Relaxed structures: PtNiGe2

In PtNiGe2, every Pt atom was replaced by Pd or Ir. Each began in the structure of PtNiGe2, and the atoms and the lattice relaxed within its symmetry.

IrNiGe2 (Pmn21), relaxed in PBEsol (VASP):
{"group": "Pmn2_1", "cell": {"a": 3.585, "b": 5.331, "c": 6.041}, "sites": [["Ge", "2a", 0, 0.4461, 0.0899], ["Ge", "2a", 0, 0.9353, 0.4125], ["Ir", "2a", 0, 0.7562, 0.8016], ["Ni", "2a", 0, 0.2528, 0.696]]}
